Relaxed structures from a DFT study of In on W's site in WO3 (P21/c)

They can include metastable forms and reference structures, such as a clean host or a free molecule. Learned potentials proposed many of the starting structures, and made any amorphous part.

A periodic cell (InO48W15, charge +1), relaxed in r2SCAN:
64
Lattice="0 -10.3897 0 10.5708 0 0.0118 5.0934 -5.1948 7.7434" pbc="T T T"
O 3.783 -6.908 0.058
O 2.483 -10.739 1.541
O 5.176 -10.235 1.637
W 6.528 -9.007 1.624
O 7.686 -5.299 1.626
O 4.94 -5.001 1.577
W 1.276 -3.859 1.613
O 7.982 -10.467 1.73
O 10.312 -4.875 1.658
O 2.343 -5.471 1.756
In 1.316 -9.121 1.941
O 10.848 -2.193 1.94
W 9.09 -1.513 1.873
O 5.471 -7.54 1.987
W 3.893 -11.716 2.09
O 8.037 -7.885 2.107
W 9.214 -6.462 2.149
W 6.378 -4.071 2.08
O 2.861 -2.901 2.119
O 5.53 -2.406 2.092
O 10.673 -7.499 2.163
W 3.8 -6.549 2.174
O 8.118 -2.852 2.353
O 2.982 -8.074 2.478
O 9.978 -9.925 3.575
O 6.52 -9.374 3.734
O 3.877 -11.374 3.812
O 9.499 -11.266 3.805
O 6.401 -4.34 3.838
O 11.727 -4.131 3.759
O 11.418 -9.844 3.949
O 4.013 -6.112 3.9
O 9.131 -6.098 3.869
O 7.607 -12.776 5.411
O 4.893 -13.205 5.474
O 12.884 -12.813 5.499
W 6.573 -9.087 5.463
O 10.184 -8.026 5.531
O 7.592 -7.598 5.48
O 12.876 -7.631 5.459
W 11.809 -3.869 5.491
O 10.194 -13.217 5.614
O 4.929 -8.029 5.565
W 6.453 -14.083 5.857
O 5.341 -10.577 5.938
O 7.974 -10.261 5.886
O 13.193 -10.226 5.921
W 3.942 -6.474 5.875
O 13.248 -5.074 5.904
W 14.405 -11.59 5.985
W 11.719 -8.914 5.974
W 9.12 -6.398 5.995
O 10.638 -5.395 5.975
O 7.938 -5.01 6.015
W 9.202 -11.711 6.12
O 5.346 -5.422 6.104
O 10.586 -10.615 6.3
O 11.778 -14.026 7.628
O 6.381 -13.882 7.607
O 6.506 -8.845 7.623
O 14.359 -11.936 7.704
O 11.76 -8.685 7.719
O 14.266 -6.851 7.743
O 9.117 -6.845 7.695

A periodic cell (InO48W15, charge +1), relaxed in HSE06:
64
Lattice="0 -10.3897 0 10.5708 0 0.0118 5.0934 -5.1948 7.7434" pbc="T T T"
O 9.447 -6.853 0.024
O 9.134 -1.587 0.01
O 3.922 -6.689 0.07
O 2.466 -10.536 0.992
O 7.714 -5.315 1.528
W 6.597 -3.919 1.606
O 10.129 -10.22 1.66
W 6.49 -9.119 1.656
O 5.059 -4.915 1.727
W 1.192 -3.931 1.652
O 7.59 -10.525 1.766
O 4.951 -10.142 1.762
O 2.437 -5.226 1.781
O 10.277 -4.982 1.793
O 2.616 -2.574 2.005
In 11.784 -9.122 2.063
O 7.986 -7.902 2.077
O 5.436 -7.522 2.135
O 7.911 -2.704 2.13
W 3.954 -11.745 2.165
W 9.204 -11.653 2.225
O 2.803 -7.835 2.185
W 3.948 -6.481 2.235
O 10.602 -2.417 2.159
W 9.145 -6.515 2.277
O 5.357 -2.415 2.299
O 10.613 -7.471 2.397
O 3.695 -11.333 3.847
O 6.475 -9.256 3.829
O 6.625 -4.336 3.813
O 11.774 -4.055 3.838
O 9.105 -11.398 3.956
O 11.907 -9.732 4.025
O 3.95 -6.106 3.956
O 8.895 -6.11 3.976
O 4.951 -13.197 5.445
O 10.294 -8.022 5.437
W 6.407 -3.878 5.446
W 6.406 -8.966 5.538
O 12.944 -7.681 5.508
W 11.674 -3.76 5.544
O 10.186 -13.124 5.604
O 4.945 -7.9 5.602
O 12.909 -12.817 5.67
W 11.899 -9.118 5.657
O 7.634 -7.618 5.67
O 7.57 -12.958 5.761
O 5.278 -10.565 5.901
O 10.526 -5.348 5.907
O 7.841 -10.264 5.987
W 9.282 -6.646 6.016
O 13.118 -5.065 6
W 14.444 -11.677 6.086
W 9.092 -11.56 6.109
O 10.554 -10.531 6.128
W 14.364 -6.359 6.083
O 5.28 -5.256 6.192
O 13.235 -10.27 6.256
O 7.805 -5.091 6.466
O 11.619 -8.67 7.649
O 8.061 -14.872 7.739
O 11.595 -14.031 7.678
O 6.29 -8.865 7.67
O 9.332 -6.914 7.727

A periodic cell (InO48W15, net moment 1 μB), relaxed in HSE06:
64
Lattice="0 -10.3897 0 10.5708 0 0.0118 5.0934 -5.1948 7.7434" pbc="T T T"
O 4.052 -1.603 0.042
O 9.195 -1.581 0.041
O 3.78 -6.864 0.056
O 9.362 -6.753 0.094
O 10.562 -9.443 0.45
O 4.985 -5.033 1.523
O 2.569 -10.67 1.651
W 6.57 -9.045 1.705
O 7.688 -5.303 1.68
W 6.419 -4.001 1.659
W 1.271 -3.874 1.696
O 8.052 -10.43 1.793
O 5.257 -10.287 1.79
O 2.381 -5.4 1.827
O 10.312 -4.879 1.799
O 5.482 -7.585 2.01
O 10.782 -2.205 1.985
W 9.081 -11.876 2.24
W 3.896 -11.715 2.222
In 11.867 -9.149 2.165
O 8.059 -7.878 2.171
W 3.853 -6.54 2.208
O 2.805 -2.839 2.18
O 5.456 -2.467 2.183
W 9.226 -6.469 2.276
O 8.028 -2.849 2.308
O 2.946 -8.019 2.364
O 10.698 -7.447 2.378
O 6.541 -9.317 3.827
O 6.411 -4.311 3.765
O 11.733 -4.064 3.85
O 9.275 -11.48 3.935
O 3.847 -11.391 3.935
O 4.009 -6.167 3.9
O 9.035 -6.086 3.974
O 11.621 -9.731 4.091
W 6.395 -3.842 5.449
O 4.916 -13.21 5.544
O 7.589 -12.908 5.531
W 6.524 -9.063 5.548
O 12.913 -7.7 5.497
O 4.941 -8.038 5.648
O 10.217 -7.956 5.578
O 7.625 -7.644 5.64
W 11.806 -3.856 5.575
O 10.249 -13.187 5.728
O 12.93 -12.846 5.659
W 11.683 -8.992 5.696
O 7.894 -10.316 5.936
O 13.187 -5.13 5.915
O 5.323 -10.582 5.992
O 5.314 -5.437 5.984
O 10.575 -5.349 6.019
W 9.153 -11.697 6.118
W 14.405 -11.59 6.132
W 14.454 -6.505 6.061
W 9.086 -6.364 6.103
O 7.854 -5.042 6.131
O 13.194 -10.271 6.162
O 10.52 -10.566 6.284
O 6.175 -14.096 7.652
O 11.794 -14.096 7.719
O 6.467 -8.883 7.714
O 11.709 -8.698 7.705

A periodic cell (InO48W15, charge -1), relaxed in HSE06:
64
Lattice="0 -10.3897 0 10.5708 0 0.0118 5.0934 -5.1948 7.7434" pbc="T T T"
O 9.27 -1.399 0.023
O 3.713 -6.817 0.105
O 2.604 -10.626 1.493
O 5.263 -10.265 1.645
O 7.726 -5.234 1.592
O 5.022 -5.002 1.629
O 10.311 -4.83 1.649
W 1.281 -3.892 1.645
W 6.608 -9.084 1.656
In 1.278 -9.075 1.836
O 8.035 -10.399 1.901
O 5.477 -7.598 1.933
O 2.395 -5.376 1.867
W 6.444 -3.992 2.004
O 5.497 -2.387 2.016
O 10.832 -2.216 1.965
W 3.878 -11.706 2.088
O 8.056 -7.833 2.129
O 10.723 -7.324 2.116
O 8.096 -2.716 2.052
W 3.884 -6.574 2.201
W 9.207 -6.433 2.158
O 2.832 -2.817 2.151
W 9.207 -11.781 2.334
O 2.907 -8.008 2.418
O 10.349 -9.926 2.972
O 3.894 -11.347 3.798
O 6.466 -9.309 3.784
O 6.5 -4.185 3.772
O 11.637 -4.054 3.805
O 11.499 -9.91 3.936
O 4.073 -6.212 3.893
O 9.102 -6.055 3.868
O 9.189 -11.841 4.067
O 4.839 -13.186 5.419
O 10.179 -8.002 5.42
O 12.874 -12.825 5.525
W 6.582 -9.1 5.509
O 12.89 -7.672 5.515
O 7.602 -7.62 5.515
W 11.846 -3.905 5.528
O 7.542 -12.851 5.619
O 4.94 -8.059 5.71
W 6.326 -14.142 5.818
O 13.223 -5.101 5.798
O 10.235 -13.276 5.903
O 5.303 -10.575 5.941
O 7.916 -10.305 5.854
O 13.148 -10.253 5.868
W 11.643 -8.953 5.852
O 5.336 -5.443 5.93
W 14.373 -11.57 5.97
W 14.489 -6.552 6.032
W 9.095 -6.373 5.984
O 10.625 -5.412 5.971
O 7.909 -5.034 6.028
W 9.169 -11.792 6.145
O 10.49 -10.621 6.232
O 6.17 -13.989 7.554
O 11.644 -8.771 7.603
O 11.93 -14.129 7.679
O 14.328 -11.904 7.678
O 6.558 -8.884 7.666
O 9.122 -6.849 7.662

A periodic cell (InO48W15, charge -3), relaxed in HSE06:
64
Lattice="0 -10.3897 0 10.5708 0 0.0118 5.0934 -5.1948 7.7434" pbc="T T T"
O 3.938 -6.797 0.019
O 9.294 -6.804 0.024
O 4.029 -1.638 0.013
O 9.234 -1.647 0.011
O 2.466 -10.764 1.581
O 10.111 -10.239 1.612
W 6.535 -9.213 1.678
In 1.259 -9.096 1.71
O 2.417 -5.412 1.734
O 7.715 -5.327 1.707
O 5.044 -4.97 1.701
O 10.311 -4.963 1.738
W 1.275 -4.016 1.676
O 7.638 -10.605 1.785
O 5.016 -10.171 1.753
W 6.544 -3.879 1.761
O 8.046 -7.987 2.139
O 5.53 -7.552 2.132
W 3.808 -11.75 2.201
W 9.316 -11.721 2.209
O 2.929 -7.951 2.223
O 10.677 -7.441 2.238
W 4.007 -6.562 2.223
W 9.151 -6.553 2.229
O 2.802 -2.892 2.215
O 8.059 -2.737 2.165
O 5.429 -2.368 2.151
O 10.783 -2.416 2.158
O 6.496 -9.356 3.844
O 6.504 -4.183 3.848
O 9.287 -11.371 3.933
O 3.779 -11.342 3.913
O 3.955 -6.171 3.934
O 9.065 -6.188 3.943
O 11.775 -4.199 3.86
O 11.78 -9.494 3.952
O 4.875 -13.143 5.446
O 7.663 -12.763 5.433
W 6.446 -14.098 5.633
O 10.228 -13.202 5.625
O 12.881 -12.822 5.611
W 6.461 -9.015 5.554
W 11.735 -8.994 5.61
O 4.941 -8.009 5.599
O 10.213 -7.996 5.568
O 7.609 -7.637 5.611
O 12.91 -7.63 5.561
W 11.747 -3.83 5.567
O 5.337 -10.581 6.01
O 7.938 -10.238 5.998
O 5.319 -5.389 6.038
O 10.63 -5.398 6.013
O 7.956 -5.052 6.026
O 13.217 -5.05 6.018
W 9.137 -11.615 6.061
W 14.414 -11.609 6.066
O 10.612 -10.581 6.123
O 13.222 -10.243 6.101
W 9.12 -6.4 6.066
W 14.436 -6.413 6.067
O 6.425 -13.877 7.429
O 11.694 -14.064 7.696
O 6.431 -8.85 7.7
O 11.692 -8.769 7.746

A periodic cell (InO48W15, charge -2, net moment 1 μB), relaxed in HSE06:
64
Lattice="0 -10.3897 0 10.5708 0 0.0118 5.0934 -5.1948 7.7434" pbc="T T T"
O 3.951 -6.802 0.015
O 9.283 -6.793 0.044
O 4.036 -1.647 0.005
O 2.498 -10.744 1.601
O 10.129 -10.263 1.603
W 6.548 -3.865 1.645
W 6.537 -9.218 1.674
O 2.428 -5.406 1.74
O 7.702 -5.309 1.656
O 5.056 -4.962 1.653
O 10.31 -4.979 1.746
W 1.27 -4.027 1.671
O 7.65 -10.603 1.78
O 5.028 -10.188 1.765
In 1.254 -9.117 1.833
O 8.027 -7.972 2.148
O 5.526 -7.555 2.122
O 8.04 -2.753 2.14
O 5.444 -2.389 2.135
W 3.818 -11.765 2.212
W 9.308 -11.73 2.203
O 2.923 -7.928 2.24
W 4.018 -6.553 2.221
W 9.135 -6.545 2.243
O 2.8 -2.887 2.203
O 10.77 -2.431 2.155
O 10.64 -7.459 2.308
O 6.497 -9.358 3.846
O 6.487 -4.236 3.811
O 3.813 -11.407 3.937
O 9.262 -11.399 3.929
O 4.009 -6.143 3.936
O 11.783 -4.199 3.862
O 11.781 -9.549 3.955
O 8.992 -6.131 3.951
O 7.667 -12.846 5.455
O 10.217 -7.96 5.515
O 12.927 -7.628 5.508
W 6.459 -3.78 5.502
O 4.934 -13.192 5.552
O 10.248 -13.187 5.62
O 12.91 -12.839 5.617
W 6.468 -9.032 5.556
W 11.727 -8.958 5.584
O 4.955 -7.995 5.6
O 7.615 -7.645 5.619
W 11.761 -3.838 5.566
O 5.324 -10.585 6.007
O 7.918 -10.278 5.982
O 10.593 -5.38 6.004
O 13.212 -5.072 6.008
W 9.16 -11.621 6.061
W 14.392 -11.593 6.088
O 10.599 -10.554 6.118
O 13.218 -10.238 6.104
W 9.096 -6.391 6.071
W 14.455 -6.417 6.065
O 5.335 -5.35 6.111
O 7.898 -5.03 6.122
O 6.425 -13.676 7.543
O 11.694 -14.077 7.692
O 6.426 -8.865 7.697
O 11.688 -8.714 7.659
O 14.314 -6.855 7.741

A periodic cell (InO48W15, charge +1), relaxed in DD-RSH-CAM:
64
Lattice="0 -10.3897 0 10.5708 0 0.0118 5.0934 -5.1948 7.7434" pbc="T T T"
O 9.467 -6.802 0.012
O 3.916 -6.615 0.054
O 2.487 -10.503 0.991
O 7.76 -5.262 1.561
W 6.597 -3.919 1.611
O 10.164 -10.264 1.702
W 6.485 -9.125 1.662
W 1.196 -3.941 1.657
O 7.621 -10.479 1.833
O 4.981 -10.183 1.784
O 2.475 -5.179 1.837
O 5.103 -4.957 1.764
O 10.33 -5.03 1.845
O 7.935 -7.85 2.033
O 2.575 -2.537 1.953
W 3.943 -11.76 2.149
In 11.789 -9.119 2.061
O 2.758 -7.789 2.111
O 5.387 -7.564 2.084
O 7.859 -2.654 2.09
O 10.552 -2.464 2.107
W 9.202 -11.668 2.224
W 3.941 -6.489 2.226
W 9.132 -6.522 2.286
O 5.305 -2.461 2.276
O 10.549 -7.528 2.38
O 3.674 -11.379 3.819
O 6.461 -9.184 3.845
O 6.642 -4.293 3.827
O 9.122 -11.465 3.946
O 3.949 -6.184 3.944
O 11.763 -3.985 3.851
O 11.916 -9.671 4.024
O 8.876 -6.154 3.976
O 5.02 -13.148 5.482
W 6.41 -8.961 5.546
O 10.346 -7.964 5.46
W 6.431 -3.87 5.453
O 12.991 -7.728 5.564
W 11.683 -3.759 5.552
O 10.247 -13.075 5.665
O 12.964 -12.876 5.71
W 11.902 -9.121 5.663
O 4.994 -7.86 5.663
O 7.675 -7.661 5.721
O 7.628 -13.001 5.781
O 5.216 -10.513 5.859
O 7.787 -10.317 5.927
O 10.475 -5.301 5.875
O 13.088 -5.111 5.94
W 9.291 -6.638 6.018
W 14.446 -11.674 6.084
W 9.085 -11.55 6.099
O 10.492 -10.474 6.077
W 14.368 -6.353 6.077
O 5.252 -5.223 6.141
O 13.174 -10.328 6.235
O 7.773 -5.109 6.5
O 8.077 -14.9 7.735
O 11.613 -14.105 7.688
O 6.295 -8.945 7.682
O 11.601 -8.722 7.656
O 9.353 -6.88 7.716
O 14.223 -6.711 7.744

A periodic cell (InO48W15, net moment 1 μB), relaxed in DD-RSH-CAM:
64
Lattice="0 -10.3897 0 10.5708 0 0.0118 5.0934 -5.1948 7.7434" pbc="T T T"
O 3.78 -6.796 0.048
O 4.061 -1.531 0.038
O 9.184 -1.523 0.031
O 9.37 -6.692 0.088
O 10.626 -9.492 0.449
O 5.033 -5.077 1.553
O 2.618 -10.623 1.701
W 6.574 -9.056 1.711
O 7.727 -5.261 1.729
W 6.427 -4.005 1.659
W 1.273 -3.877 1.7
O 8.098 -10.391 1.842
O 5.303 -10.325 1.851
O 2.423 -5.346 1.88
O 10.349 -4.905 1.858
O 10.747 -2.226 1.948
O 5.445 -7.63 1.969
O 8.024 -7.838 2.117
O 2.77 -2.792 2.134
O 5.418 -2.508 2.128
W 9.076 -11.872 2.238
W 3.9 -11.716 2.223
In 11.869 -9.138 2.164
W 3.859 -6.533 2.199
O 2.903 -7.96 2.283
O 10.653 -7.48 2.334
W 9.219 -6.475 2.274
O 7.983 -2.8 2.259
O 6.535 -9.239 3.844
O 6.404 -4.255 3.768
O 3.849 -11.457 3.933
O 9.276 -11.546 3.932
O 4.022 -6.24 3.889
O 11.731 -3.987 3.864
O 9.032 -6.161 3.969
O 11.597 -9.674 4.089
O 12.954 -7.753 5.532
W 6.398 -3.839 5.453
O 4.966 -13.163 5.586
O 7.634 -12.959 5.572
W 6.526 -9.061 5.558
O 10.267 -7.914 5.622
W 11.808 -3.855 5.584
O 12.975 -12.903 5.721
W 11.684 -8.994 5.701
O 4.987 -7.991 5.703
O 7.672 -7.701 5.705
O 10.294 -13.144 5.781
O 7.841 -10.369 5.89
O 5.248 -5.384 5.947
O 13.132 -5.184 5.863
O 5.271 -10.534 5.954
O 10.523 -5.303 5.972
W 9.145 -11.692 6.117
W 14.404 -11.586 6.133
O 13.147 -10.327 6.113
W 14.444 -6.5 6.062
W 9.085 -6.362 6.103
O 7.806 -5.101 6.073
O 10.467 -10.523 6.24
O 6.206 -14.162 7.642
O 11.787 -14.172 7.736
O 6.455 -8.944 7.731
O 11.716 -8.766 7.705

A periodic cell (InO48W15, charge -1), relaxed in DD-RSH-CAM:
64
Lattice="0 -10.3897 0 10.5708 0 0.0118 5.0934 -5.1948 7.7434" pbc="T T T"
O 3.76 -6.755 0.093
O 2.641 -10.577 1.557
O 7.765 -5.188 1.617
W 1.284 -3.894 1.65
O 5.304 -10.302 1.708
W 6.61 -9.096 1.66
O 5.077 -5.036 1.663
O 10.342 -4.84 1.716
O 8.072 -10.371 1.915
In 1.249 -9.072 1.87
O 5.445 -7.647 1.911
O 2.435 -5.32 1.881
W 6.451 -3.975 2.03
O 8.071 -2.68 2.014
O 5.471 -2.426 1.968
O 10.797 -2.213 1.958
W 3.879 -11.694 2.095
O 8.013 -7.802 2.079
O 10.666 -7.345 2.064
O 2.807 -2.769 2.103
W 3.896 -6.569 2.178
W 9.181 -6.428 2.152
W 9.194 -11.782 2.341
O 2.855 -7.942 2.315
O 10.353 -9.937 3.017
O 3.898 -11.407 3.803
O 6.489 -9.268 3.796
O 6.504 -4.13 3.774
O 11.667 -3.999 3.816
O 11.502 -9.891 3.933
O 4.067 -6.277 3.871
O 9.085 -6.115 3.859
O 9.144 -11.875 4.06
O 10.224 -7.953 5.445
O 4.892 -13.148 5.485
W 6.602 -9.127 5.515
O 12.921 -7.71 5.525
W 11.872 -3.925 5.531
O 12.917 -12.867 5.589
O 7.644 -7.673 5.575
O 7.577 -12.901 5.692
O 4.977 -8.028 5.732
O 7.872 -10.346 5.838
O 13.122 -10.284 5.84
O 13.18 -5.144 5.759
W 6.332 -14.158 5.861
O 10.279 -13.231 5.92
O 5.265 -10.537 5.906
W 11.648 -8.96 5.853
O 5.274 -5.4 5.872
O 10.571 -5.356 5.923
W 14.366 -11.562 5.976
W 14.496 -6.585 6.017
W 9.089 -6.375 5.98
O 7.857 -5.085 5.972
W 9.189 -11.811 6.134
O 10.443 -10.581 6.162
O 6.181 -14.078 7.582
O 11.647 -8.818 7.581
O 11.906 -14.194 7.691
O 14.329 -11.84 7.676
O 6.527 -8.919 7.68
O 9.128 -6.771 7.659
O 14.362 -6.576 7.732

A periodic cell (InO48W15, charge -3), relaxed in DD-RSH-CAM:
64
Lattice="0 -10.3897 0 10.5708 0 0.0118 5.0934 -5.1948 7.7434" pbc="T T T"
O 3.942 -6.729 0.014
O 9.299 -6.734 0.021
O 4.031 -1.566 0.009
O 2.517 -10.707 1.624
O 10.147 -10.269 1.661
W 6.537 -9.216 1.682
In 1.259 -9.092 1.706
O 5.082 -4.999 1.738
W 1.275 -4.02 1.679
O 7.676 -10.557 1.847
O 5.059 -10.208 1.799
O 2.453 -5.368 1.79
O 7.753 -5.28 1.754
O 10.348 -4.998 1.785
W 6.546 -3.878 1.758
O 8.004 -7.94 2.087
O 5.492 -7.589 2.087
O 8.018 -2.691 2.116
O 10.74 -2.453 2.111
O 5.395 -2.4 2.108
W 3.812 -11.751 2.203
W 9.313 -11.726 2.211
O 2.895 -7.902 2.157
O 10.629 -7.478 2.192
W 4.008 -6.562 2.219
W 9.144 -6.554 2.229
O 2.762 -2.847 2.163
O 6.499 -4.131 3.846
O 3.784 -11.408 3.913
O 9.291 -11.442 3.931
O 6.489 -9.284 3.853
O 9.068 -6.257 3.942
O 3.965 -6.244 3.931
O 11.77 -4.126 3.868
O 11.768 -9.426 3.95
O 4.921 -13.104 5.489
O 7.708 -12.815 5.477
W 6.453 -14.104 5.634
W 6.465 -9.014 5.559
W 11.737 -8.994 5.611
O 10.257 -7.957 5.613
O 12.952 -7.681 5.608
W 11.751 -3.829 5.572
O 10.276 -13.162 5.678
O 12.927 -12.875 5.666
O 4.987 -7.971 5.653
O 7.653 -7.689 5.666
O 7.893 -10.289 5.947
O 5.29 -10.539 5.968
O 10.583 -5.357 5.967
O 5.269 -5.349 5.992
O 7.912 -5.102 5.971
O 13.171 -5.104 5.964
W 9.133 -11.613 6.059
W 14.411 -11.606 6.065
O 10.567 -10.541 6.077
O 13.176 -10.294 6.052
W 9.116 -6.397 6.063
W 14.431 -6.411 6.064
O 6.438 -13.945 7.422
O 11.695 -14.14 7.703
O 6.426 -8.921 7.707
O 11.69 -8.827 7.749
O 14.326 -6.773 7.75

A periodic cell (InO48W15, charge -2, net moment 1 μB), relaxed in DD-RSH-CAM:
64
Lattice="0 -10.3897 0 10.5708 0 0.0118 5.0934 -5.1948 7.7434" pbc="T T T"
O 3.947 -6.738 0.009
O 9.294 -6.731 0.035
O 2.55 -10.688 1.634
O 10.164 -10.293 1.646
W 6.54 -9.22 1.679
O 7.735 -5.267 1.699
O 5.093 -4.99 1.686
W 1.271 -4.029 1.676
W 6.548 -3.863 1.652
O 7.687 -10.557 1.841
O 5.072 -10.224 1.806
O 2.463 -5.361 1.797
O 10.348 -5.01 1.79
In 1.255 -9.11 1.85
O 7.99 -7.927 2.095
O 5.49 -7.589 2.076
O 2.761 -2.836 2.147
O 8.004 -2.711 2.092
O 10.73 -2.464 2.108
O 5.41 -2.419 2.091
W 3.819 -11.76 2.208
W 9.306 -11.734 2.203
O 2.894 -7.881 2.186
W 4.02 -6.553 2.218
W 9.126 -6.542 2.241
O 10.594 -7.49 2.265
O 6.483 -4.174 3.816
O 3.81 -11.464 3.929
O 9.268 -11.465 3.925
O 6.489 -9.288 3.855
O 4.018 -6.206 3.929
O 8.99 -6.193 3.946
O 11.777 -4.128 3.871
O 11.769 -9.492 3.963
O 7.712 -12.895 5.498
W 6.465 -3.781 5.505
O 4.982 -13.148 5.588
W 6.471 -9.032 5.559
W 11.732 -8.965 5.601
O 10.267 -7.92 5.559
O 12.968 -7.684 5.552
W 11.763 -3.837 5.571
O 10.297 -13.145 5.673
O 12.956 -12.893 5.67
O 5.001 -7.955 5.652
O 7.662 -7.699 5.671
O 7.872 -10.329 5.932
O 5.275 -10.542 5.962
O 10.543 -5.338 5.958
O 13.166 -5.127 5.954
W 9.155 -11.619 6.058
W 14.389 -11.593 6.083
O 10.547 -10.513 6.081
O 13.172 -10.292 6.064
W 9.095 -6.394 6.062
W 14.449 -6.418 6.058
O 5.282 -5.309 6.064
O 7.853 -5.084 6.069
O 6.441 -13.769 7.551
O 11.697 -14.15 7.7
O 6.424 -8.936 7.704
O 11.688 -8.774 7.665
O 9.136 -6.775 7.738
O 14.311 -6.788 7.733
